Trigonal Ca3Zn3S4Te2 from first principles

Ca3Zn3S4Te2 was modelled from Mg3Zn3S4Te2 (P3m1; itself made from ZnS by substitution) by replacing Mg by Ca.

r2SCAN: meta-GGA DFT (our DFT code), gave the structure
HSE06: hybrid DFT (our DFT code), at the r2SCAN geometry
PBEsol: plane-wave DFT (our DFT code), relaxed for itself

Computing times, on virtual CPUs of a shared AMD EPYC server
Method | k-points | One run
r2SCAN (our DFT code) | 7×7×1 | 68 s on 1 CPU
PBEsol (our DFT code) | 7×7×1 | 38 s on 1 CPU
TPSS (VASP) | 7×7×1 | not given
TASK (GPAW) | 7×7×1 | not given
HSE06 (our DFT code) | 4×4×1 | 2 min on 1 CPU
One run is the wall time to compute the 12-atom cell from scratch, at fixed geometry with those k-points, plus any analysis of its bands, orbitals and charges, which differs between methods. Semilocal runs correct the energies, forces and stresses of HSE06 (our DFT code) for a coarse k-mesh, and a single run's time leaves them out.

A machine-learned potential finds that this structure, once disturbed, distorts and gains at least 103 meV per atom. Spin-orbit coupling is left out of the properties listed below, though the crystal holds Te. The formation energy's elemental references include the S8 molecule. The HSE06 k-mesh is coarse, which can put its gap about 0.05 eV off.

The crystal is trigonal (P3m1). Its primitive cell in extended XYZ format, in Å:
12
Lattice="4.1706 0 0 -2.0853 3.6119 0 0 0 22.1333" pbc="T T T"
Ca 2.085 1.204 15.104
Ca 0 0 10.431
Ca 0 0 0.641
S 2.085 1.204 9.326
S 2.085 1.204 17.845
S 0 2.408 6.369
S 0 0 3.381
Zn 0 2.408 18.525
Zn 2.085 1.204 7.01
Zn 0 2.408 4.058
Te 0 2.408 21.131
Te 0 0 13.444

Band gap (eV): r2SCAN gives 0.55, HSE06 gives 0.95, PBEsol gives 0.07
Formation energy (eV/atom): r2SCAN gives −1.194, PBEsol gives −0.996
Volume per atom (Å³): r2SCAN gives 27.78, PBEsol gives 26.89
Harmonic-mean electron mass (m_e): r2SCAN gives 0.243, HSE06 gives 0.249
Harmonic-mean hole mass (m_e): r2SCAN gives 0.78, HSE06 gives 0.71
Highest TO phonon at Γ (cm⁻¹): PBEsol gives 347

In r2SCAN the gap is direct; the valence edge is mainly Te p. TASK in the program GPAW disagrees on the band gap, giving 1.39 eV.

At 0 K, PBEsol finds it unstable, with imaginary vibration at the zone centre (down to 30i cm⁻¹).